Magnetic moments of Li3MnB3O7 (P-1)

The starting structure is that of Li3CuB3O7 (P-1), with Cu replaced by Mn.

VASP relaxed the atoms and the lattice in PBE+U, with PBE PAW potentials (Li_sv, B, O, Mn_pv), a 520 eV cutoff, Gaussian smearing of 0.05 eV, U = 3.9 eV on Mn d and 7×3×2 k-points along the computed cell's own vectors. r2SCAN was run once at that geometry, with no U, from the same starting spins. The spins are collinear and spin–orbit coupling is left out, so no moment has an orbital part. An atom's moment is the part within a sphere round it, so the atoms' moments needn't add up to the cell's. In a test, such moments on V to Ni lay typically 0.2 to 0.4 μB from measured ordered moments. In a test, a search of spin orders like the one below ended with antiparallel spins for three in four known antiferromagnets, and with parallel ones for seven in eight ferromagnets.

Computing times, on virtual CPUs of a shared server
Method | k-points | Work | Runs | Total CPU time
PBE+U (VASP) | 7×3×2 | 1 cell of 28 atoms, relaxed | 6 | 1.8 h
r2SCAN (VASP) | 7×3×2 | 1 cell of 28 atoms, fixed geometry | 1 | 46 min
A total includes any relaxation, mostly from another method's geometry, and further runs for band edges, spin states, other properties or references, whose cells and meshes can differ.

The PBE+U formation energy is against the pure elements, each relaxed by the same method but with no U on Mn. It includes the fitted corrections of Wang et al. (2021) that the Materials Project uses: −0.687 eV for each O and −1.668 eV for each Mn. In a test on known compounds, such values lay typically 0.05 eV per atom from measured enthalpies, and over 0.18 in one case of ten. It doesn't show whether the crystal is stable against other compounds.

The crystal is triclinic (P-1). Its 28-atom cell in JSON:
{"lattice_angstrom": [[3.325, 0.0872, -0.0109], [0.7391, 8.6803, -0.2656], [0.0544, 0.6942, 9.9412]], "species": ["Li", "Li", "Li", "Li", "Li", "Li", "B", "B", "B", "B", "B", "B", "O", "O", "O", "O", "O", "O", "O", "O", "O", "O", "O", "O", "O", "O", "Mn", "Mn"], "fractional": [[0.5179, 0.5618, 0.6736], [0.4821, 0.4382, 0.3264], [0.4551, 0.7677, 0.0269], [0.5449, 0.2323, 0.9731], [0.996, 0.5456, 0.1141], [0.004, 0.4544, 0.8859], [0.4841, 0.7296, 0.2798], [0.5159, 0.2704, 0.7202], [0.695, 0.0054, 0.2538], [0.305, 0.9946, 0.7462], [0.9594, 0.2577, 0.1722], [0.0406, 0.7423, 0.8278], [0.4321, 0.7185, 0.4166], [0.5679, 0.2815, 0.5834], [0.7305, 0.0272, 0.3864], [0.2695, 0.9728, 0.6136], [0.0219, 0.3164, 0.2962], [0.9781, 0.6836, 0.7038], [0.466, 0.6093, 0.1981], [0.534, 0.3907, 0.8019], [0.5676, 0.8694, 0.2065], [0.4324, 0.1306, 0.7935], [0.7803, 0.116, 0.1558], [0.2197, 0.884, 0.8442], [0.0312, 0.3316, 0.0534], [0.9688, 0.6684, 0.9466], [0.8746, 0.8277, 0.5233], [0.1254, 0.1723, 0.4767]]}

Spin moments in μB, in the same order of atoms:
PBE+U: 0.00 0.00 0.00 0.00 0.00 0.00 0.01 −0.01 0.00 0.00 0.00 0.00 0.03 −0.03 −0.01 0.01 −0.02 0.02 0.00 0.00 0.00 0.00 0.00 0.00 0.00 0.00 4.63 −4.63
r2SCAN: 0.00 0.00 0.00 0.00 0.00 0.00 0.01 −0.01 0.00 0.00 0.00 0.00 0.05 −0.05 −0.02 0.02 −0.03 0.03 0.00 0.00 0.00 0.00 0.00 0.00 0.00 0.00 4.56 −4.56

Property | Method and value
Net spin moment of the 28-atom cell | PBE+U gives 0.00 μB, r2SCAN gives 0.00 μB
Formation energy | PBE+U gives −2.622 eV/atom
Volume | PBE+U gives 10.25 Å³ per atom

In PBE+U the state given has antiparallel spins that cancel, and a gap at the computed k-points. Its spins started with sizes of 5 μB on Mn. The crystal was first relaxed from a start with parallel spins, and one other pattern of signs was then tried at that geometry. That lay 3 meV per atom of Mn below the first state, so it was relaxed in its turn and is the one given. The first had parallel spins, with a net moment of 10.00 μB for this cell. So small a difference leaves the true order open. The relaxation kept the symmetry of the atoms and their starting spins. Any distortions of under 0.02 Å were then averaged out.